Relaxed structures: BaNi2Ge

In BaNi2Ge, one Ni atom in 16 was replaced by Fe, Co or Ag. All runs used one cell of 32 atoms, in which the atoms and the lattice relaxed.

BaNi2Ge (R-3m), relaxed in PBEsol:
{"group": "R-3m", "cell": {"a": 4.104, "c": 16.369}, "sites": [["Ba", "3a", 0, 0, 0], ["Ge", "3b", 0, 0, 0.5], ["Ni", "6c", 0, 0, 0.1872]]}

BaNi2Ge (R-3m), relaxed in HSE06:
{"group": "R-3m", "cell": {"a": 4.143, "c": 16.447}, "sites": [["Ba", "3a", 0, 0, 0], ["Ge", "3b", 0, 0, 0.5], ["Ni", "6c", 0, 0, 0.1871]]}

Fe substituting for Ni in BaNi2Ge (R-3m), 1 in 16, spin-polarized, relaxed in r2SCAN:
{"group": "R3m", "cell": {"a": 8.282, "c": 33.355}, "sites": [["Ba", "3a", 0, 0, 0.0024], ["Ba", "3a", 0, 0, 0.5], ["Ba", "9b", 0.0002, 0.5001, 0.0002], ["Ba", "9b", 0.1675, 0.335, 0.8324], ["Fe", "3a", 0, 0, 0.9083], ["Ge", "3a", 0, 0, 0.2497], ["Ge", "3a", 0, 0, 0.7496], ["Ge", "9b", 0.0085, 0.5042, 0.2502], ["Ge", "9b", 0.1668, 0.3337, 0.0834], ["Ni", "3a", 0, 0, 0.0936], ["Ni", "3a", 0, 0, 0.4069], ["Ni", "3a", 0, 0, 0.5933], ["Ni", "9b", 0, 0.5, 0.4067], ["Ni", "9b", 0.0042, 0.5021, 0.9073], ["Ni", "9b", 0.0052, 0.5026, 0.5924], ["Ni", "9b", 0.1667, 0.3334, 0.4262]]}

Fe substituting for Ni in BaNi2Ge (R-3m), 1 in 16, spin-polarized, relaxed in PBEsol:
{"group": "R3m", "cell": {"a": 8.223, "c": 32.777}, "sites": [["Ba", "3a", 0, 0, 0.5004], ["Ba", "3a", 0, 0, 0.9982], ["Ba", "9b", 0.0004, 0.5002, 0.9999], ["Ba", "9b", 0.001, 0.5005, 0.5004], ["Fe", "3a", 0, 0, 0.0914], ["Ge", "3a", 0, 0, 0.2503], ["Ge", "3a", 0, 0, 0.7488], ["Ge", "9b", 0.0002, 0.5001, 0.25], ["Ge", "9b", 0.1693, 0.3386, 0.084], ["Ni", "3a", 0, 0, 0.4075], ["Ni", "3a", 0, 0, 0.5937], ["Ni", "3a", 0, 0, 0.9061], ["Ni", "9b", 0.1667, 0.3334, 0.927], ["Ni", "9b", 0.1667, 0.3335, 0.24], ["Ni", "9b", 0.1685, 0.3369, 0.4265], ["Ni", "9b", 0.1689, 0.3378, 0.7402]]}

Co substituting for Ni in BaNi2Ge (R-3m), 1 in 16, relaxed in r2SCAN:
{"group": "R3m", "cell": {"a": 8.257, "c": 33.237}, "sites": [["Ba", "3a", 0, 0, 0.0002], ["Ba", "3a", 0, 0, 0.5005], ["Ba", "9b", 0.0003, 0.5001, 0], ["Ba", "9b", 0.1671, 0.3342, 0.8329], ["Co", "3a", 0, 0, 0.0925], ["Ge", "3a", 0, 0, 0.25], ["Ge", "3a", 0, 0, 0.7483], ["Ge", "9b", 0.0016, 0.5008, 0.7509], ["Ge", "9b", 0.1667, 0.3334, 0.5834], ["Ni", "3a", 0, 0, 0.4084], ["Ni", "3a", 0, 0, 0.5935], ["Ni", "3a", 0, 0, 0.9071], ["Ni", "9b", 0.1667, 0.3335, 0.9265], ["Ni", "9b", 0.1668, 0.3336, 0.2401], ["Ni", "9b", 0.167, 0.334, 0.4262], ["Ni", "9b", 0.1671, 0.3341, 0.7397]]}

Co substituting for Ni in BaNi2Ge (R-3m), 1 in 16, relaxed in PBEsol:
{"group": "R3m", "cell": {"a": 8.207, "c": 32.714}, "sites": [["Ba", "3a", 0, 0, 0.4999], ["Ba", "3a", 0, 0, 0.9995], ["Ba", "9b", 0.0009, 0.5005, 0.0004], ["Ba", "9b", 0.1668, 0.3336, 0.8334], ["Co", "3a", 0, 0, 0.4075], ["Ge", "3a", 0, 0, 0.25], ["Ge", "3a", 0, 0, 0.7516], ["Ge", "9b", 0.0001, 0.5, 0.2499], ["Ge", "9b", 0.1673, 0.3347, 0.0825], ["Ni", "3a", 0, 0, 0.0922], ["Ni", "3a", 0, 0, 0.5933], ["Ni", "3a", 0, 0, 0.9062], ["Ni", "9b", 0.0002, 0.5001, 0.9064], ["Ni", "9b", 0.0002, 0.5001, 0.5936], ["Ni", "9b", 0.0005, 0.5002, 0.0939], ["Ni", "9b", 0.0006, 0.5003, 0.4066]]}

Ag substituting for Ni in BaNi2Ge (R-3m), 1 in 16, relaxed in r2SCAN:
{"group": "R3m", "cell": {"a": 8.307, "c": 33.423}, "sites": [["Ag", "3a", 0, 0, 0.8974], ["Ba", "3a", 0, 0, 0.5013], ["Ba", "3a", 0, 0, 0.9996], ["Ba", "9b", 0.0016, 0.5008, 0.0008], ["Ba", "9b", 0.1711, 0.3422, 0.8311], ["Ge", "3a", 0, 0, 0.249], ["Ge", "3a", 0, 0, 0.7503], ["Ge", "9b", 0.0118, 0.5059, 0.2533], ["Ge", "9b", 0.1669, 0.3337, 0.0831], ["Ni", "3a", 0, 0, 0.0925], ["Ni", "3a", 0, 0, 0.4077], ["Ni", "3a", 0, 0, 0.5961], ["Ni", "9b", 0.0004, 0.5002, 0.4066], ["Ni", "9b", 0.0016, 0.5008, 0.9077], ["Ni", "9b", 0.1668, 0.3336, 0.4266], ["Ni", "9b", 0.1687, 0.3373, 0.9261]]}

Ag substituting for Ni in BaNi2Ge (R-3m), 1 in 16, relaxed in PBEsol:
{"group": "R3m", "cell": {"a": 8.253, "c": 32.902}, "sites": [["Ag", "3a", 0, 0, 0.8967], ["Ba", "3a", 0, 0, 0.5011], ["Ba", "3a", 0, 0, 0.9995], ["Ba", "9b", 0.0017, 0.5008, 0.0008], ["Ba", "9b", 0.1716, 0.3432, 0.8312], ["Ge", "3a", 0, 0, 0.2491], ["Ge", "3a", 0, 0, 0.7504], ["Ge", "9b", 0.0106, 0.5053, 0.2534], ["Ge", "9b", 0.1668, 0.3337, 0.083], ["Ni", "3a", 0, 0, 0.0928], ["Ni", "3a", 0, 0, 0.4073], ["Ni", "3a", 0, 0, 0.5962], ["Ni", "9b", 0.0004, 0.5002, 0.4062], ["Ni", "9b", 0.0014, 0.5007, 0.9074], ["Ni", "9b", 0.1668, 0.3335, 0.4269], ["Ni", "9b", 0.1682, 0.3363, 0.9266]]}

Ag substituting for Ni in BaNi2Ge (R-3m), 1 in 16, relaxed in HSE06:
{"group": "R3m", "cell": {"a": 8.338, "c": 33.099}, "sites": [["Ag", "3a", 0, 0, 0.8979], ["Ba", "3a", 0, 0, 0.0002], ["Ba", "3a", 0, 0, 0.5014], ["Ba", "9b", 0.0016, 0.5008, 0.001], ["Ba", "9b", 0.1711, 0.3423, 0.8307], ["Ge", "3a", 0, 0, 0.2489], ["Ge", "3a", 0, 0, 0.7503], ["Ge", "9b", 0.0135, 0.5068, 0.2529], ["Ge", "9b", 0.1671, 0.3341, 0.0831], ["Ni", "3a", 0, 0, 0.0929], ["Ni", "3a", 0, 0, 0.4074], ["Ni", "3a", 0, 0, 0.5974], ["Ni", "9b", 0.0003, 0.5001, 0.4061], ["Ni", "9b", 0.0015, 0.5008, 0.9076], ["Ni", "9b", 0.1669, 0.3338, 0.427], ["Ni", "9b", 0.1687, 0.3373, 0.926]]}
